Relaxed structures: TaNb3V2C3

One point defect at a time was put into TaNb3V2C3: V vacancy (site 1 of 2); Nb-on-Ta antisite. The perfect cell has 36 atoms. Its lattice was held, and the atoms relaxed.

A neutral V vacancy (site 1 of 2) in TaNb3V2C3 (P3m1), 36-atom cell, relaxed in r2SCAN:
{"group": "P3m1", "cell": {"a": 6.115, "c": 14.456}, "sites": [["C", "1c", "2/3", "1/3", 0.321], ["C", "1c", "2/3", "1/3", 0.6742], ["C", "1c", "2/3", "1/3", 0.9931], ["C", "3d", 0.1598, 0.3197, 0.9985], ["C", "3d", 0.1667, 0.3334, 0.3202], ["C", "3d", 0.1668, 0.3335, 0.672], ["Nb", "1a", 0, 0, 0.4108], ["Nb", "1a", 0, 0, 0.7625], ["Nb", "1b", "1/3", "2/3", 0.5835], ["Nb", "3d", 0.0002, 0.5001, 0.4104], ["Nb", "3d", 0.0035, 0.5017, 0.76], ["Nb", "3d", 0.3331, 0.1666, 0.5849], ["Ta", "1a", 0, 0, 0.094], ["Ta", "3d", 0.0044, 0.5022, 0.0801], ["V", "1b", "1/3", "2/3", 0.2464], ["V", "3d", 0.3207, 0.1603, 0.9247], ["V", "3d", 0.3335, 0.1668, 0.2462]]}

A neutral V vacancy (site 1 of 2) in TaNb3V2C3 (P3m1), 36-atom cell, relaxed in PBEsol:
{"group": "P3m1", "cell": {"a": 6.078, "c": 14.355}, "sites": [["C", "1b", "1/3", "2/3", 0.3213], ["C", "1b", "1/3", "2/3", 0.6742], ["C", "1b", "1/3", "2/3", 0.9929], ["C", "3d", 0.3332, 0.1666, 0.6723], ["C", "3d", 0.3333, 0.1667, 0.3206], ["C", "3d", 0.3452, 0.1726, 0.9974], ["Nb", "1a", 0, 0, 0.5841], ["Nb", "1c", "2/3", "1/3", 0.4105], ["Nb", "1c", "2/3", "1/3", 0.7619], ["Nb", "3d", 0, 0.5, 0.5852], ["Nb", "3d", 0.1653, 0.3306, 0.7601], ["Nb", "3d", 0.1666, 0.3331, 0.4102], ["Ta", "1c", "2/3", "1/3", 0.0936], ["Ta", "3d", 0.1646, 0.3293, 0.0804], ["V", "1a", 0, 0, 0.2469], ["V", "3d", 0.0003, 0.5001, 0.2466], ["V", "3d", 0.5064, 0.0128, 0.9244]]}

A neutral Nb-on-Ta antisite in TaNb3V2C3 (P3m1), 36-atom cell, relaxed in r2SCAN:
{"group": "P3m1", "cell": {"a": 6.115, "c": 14.456}, "sites": [["C", "1a", 0, 0, 0.3212], ["C", "1a", 0, 0, 0.6717], ["C", "1a", 0, 0, 0.9972], ["C", "3d", 0, 0.5, 0.6717], ["C", "3d", 0.5001, 0.0001, 0.321], ["C", "3d", 0.5007, 0.0014, 0.9968], ["Nb", "1b", "1/3", "2/3", 0.0858], ["Nb", "1b", "1/3", "2/3", 0.4108], ["Nb", "1b", "1/3", "2/3", 0.7597], ["Nb", "1c", "2/3", "1/3", 0.5838], ["Nb", "3d", 0.1667, 0.3334, 0.5838], ["Nb", "3d", 0.3333, 0.1667, 0.7596], ["Nb", "3d", 0.3335, 0.1668, 0.4109], ["Ta", "3d", 0.3336, 0.1668, 0.0857], ["V", "1c", "2/3", "1/3", 0.2471], ["V", "1c", "2/3", "1/3", 0.9225], ["V", "3d", 0.1663, 0.3327, 0.2475], ["V", "3d", 0.1668, 0.3337, 0.9231]]}

A neutral Nb-on-Ta antisite in TaNb3V2C3 (P3m1), 36-atom cell, relaxed in PBEsol:
{"group": "P3m1", "cell": {"a": 6.078, "c": 14.355}, "sites": [["C", "1a", 0, 0, 0.3215], ["C", "1a", 0, 0, 0.6716], ["C", "1a", 0, 0, 0.997], ["C", "3d", 0, 0.5, 0.6717], ["C", "3d", 0.5001, 0.0001, 0.3212], ["C", "3d", 0.5005, 0.0011, 0.9967], ["Nb", "1b", "1/3", "2/3", 0.0854], ["Nb", "1b", "1/3", "2/3", 0.4105], ["Nb", "1b", "1/3", "2/3", 0.7596], ["Nb", "1c", "2/3", "1/3", 0.584], ["Nb", "3d", 0.1667, 0.3334, 0.5839], ["Nb", "3d", 0.3333, 0.1667, 0.7595], ["Nb", "3d", 0.3336, 0.1668, 0.4107], ["Ta", "3d", 0.3335, 0.1668, 0.0857], ["V", "1c", "2/3", "1/3", 0.2474], ["V", "1c", "2/3", "1/3", 0.9225], ["V", "3d", 0.1663, 0.3327, 0.2478], ["V", "3d", 0.1668, 0.3336, 0.923]]}
